Relaxed structures: MgZn3O4

Biaxial strain was applied to MgZn3O4 in the (10-10) plane. Positive strain is tensile. The atoms and the rest of the lattice relaxed, so that the only stress is the imposed one.

MgZn3O4 (P3m1), -0.5% biaxial strain in the (10-10) plane, relaxed in PBEsol (VASP):
{"group": "Cm", "cell": {"a": 5.66, "b": 3.234, "c": 20.644, "beta": 90.0}, "sites": [["Mg", "2a", 0.1672, 0.5, 0.5018], ["Mg", "2a", 0.4992, 0.5, 0.6264], ["O", "2a", 0.1675, 0.5, 0.6533], ["O", "2a", 0.1678, 0.5, 0.9038], ["O", "2a", 0.1679, 0.5, 0.1545], ["O", "2a", 0.1679, 0.5, 0.4059], ["O", "2a", 0.4988, 0.5, 0.7785], ["O", "2a", 0.4989, 0.5, 0.0292], ["O", "2a", 0.4989, 0.5, 0.2798], ["O", "2a", 0.499, 0.5, 0.5307], ["Zn", "2a", 0.1672, 0.5, 0.7491], ["Zn", "2a", 0.1673, 0.5, 0.9999], ["Zn", "2a", 0.1673, 0.5, 0.2506], ["Zn", "2a", 0.4994, 0.5, 0.8746], ["Zn", "2a", 0.4994, 0.5, 0.1252], ["Zn", "2a", 0.4995, 0.5, 0.3758]]}

MgZn3O4 (P3m1), -1% biaxial strain in the (10-10) plane, relaxed in PBEsol (VASP):
{"group": "Cm", "cell": {"a": 5.692, "b": 3.218, "c": 20.541, "beta": 90.0}, "sites": [["Mg", "2a", 0.1677, 0.5, 0.502], ["Mg", "2a", 0.4985, 0.5, 0.6266], ["O", "2a", 0.1684, 0.5, 0.6531], ["O", "2a", 0.169, 0.5, 0.9036], ["O", "2a", 0.169, 0.5, 0.1543], ["O", "2a", 0.1691, 0.5, 0.4058], ["O", "2a", 0.4977, 0.5, 0.7783], ["O", "2a", 0.4977, 0.5, 0.029], ["O", "2a", 0.4978, 0.5, 0.2797], ["O", "2a", 0.4979, 0.5, 0.5306], ["Zn", "2a", 0.1679, 0.5, 0.7492], ["Zn", "2a", 0.168, 0.5, 0.0001], ["Zn", "2a", 0.168, 0.5, 0.2508], ["Zn", "2a", 0.4988, 0.5, 0.8748], ["Zn", "2a", 0.4988, 0.5, 0.1254], ["Zn", "2a", 0.499, 0.5, 0.3761]]}

MgZn3O4 (P3m1), -1.5% biaxial strain in the (10-10) plane, relaxed in PBEsol (VASP):
{"group": "Cm", "cell": {"a": 5.724, "b": 3.201, "c": 20.437, "beta": 90.0}, "sites": [["Mg", "2a", 0.1681, 0.5, 0.5023], ["Mg", "2a", 0.4978, 0.5, 0.6267], ["O", "2a", 0.1693, 0.5, 0.6528], ["O", "2a", 0.1701, 0.5, 0.1542], ["O", "2a", 0.1702, 0.5, 0.9033], ["O", "2a", 0.1703, 0.5, 0.4057], ["O", "2a", 0.4966, 0.5, 0.778], ["O", "2a", 0.4967, 0.5, 0.0287], ["O", "2a", 0.4967, 0.5, 0.2796], ["O", "2a", 0.4969, 0.5, 0.5304], ["Zn", "2a", 0.1687, 0.5, 0.0003], ["Zn", "2a", 0.1687, 0.5, 0.7494], ["Zn", "2a", 0.1687, 0.5, 0.2511], ["Zn", "2a", 0.4981, 0.5, 0.1256], ["Zn", "2a", 0.4981, 0.5, 0.8749], ["Zn", "2a", 0.4983, 0.5, 0.3764]]}

MgZn3O4 (P3m1), -1.5% biaxial strain in the (10-10) plane, other dimensions held, relaxed in PBEsol (VASP):
{"group": "Cm", "cell": {"a": 5.629, "b": 3.201, "c": 20.437, "beta": 90.0}, "sites": [["Mg", "2a", 0.1675, 0.5, 0.498], ["Mg", "2a", 0.4988, 0.5, 0.3736], ["O", "2a", 0.1678, 0.5, 0.3471], ["O", "2a", 0.1684, 0.5, 0.0964], ["O", "2a", 0.1685, 0.5, 0.8455], ["O", "2a", 0.1686, 0.5, 0.5939], ["O", "2a", 0.4982, 0.5, 0.2218], ["O", "2a", 0.4983, 0.5, 0.9709], ["O", "2a", 0.4983, 0.5, 0.7201], ["O", "2a", 0.4985, 0.5, 0.4694], ["Zn", "2a", 0.1675, 0.5, 0.251], ["Zn", "2a", 0.1676, 0.5, 0], ["Zn", "2a", 0.1676, 0.5, 0.7491], ["Zn", "2a", 0.4991, 0.5, 0.1254], ["Zn", "2a", 0.4992, 0.5, 0.8746], ["Zn", "2a", 0.4993, 0.5, 0.6238]]}
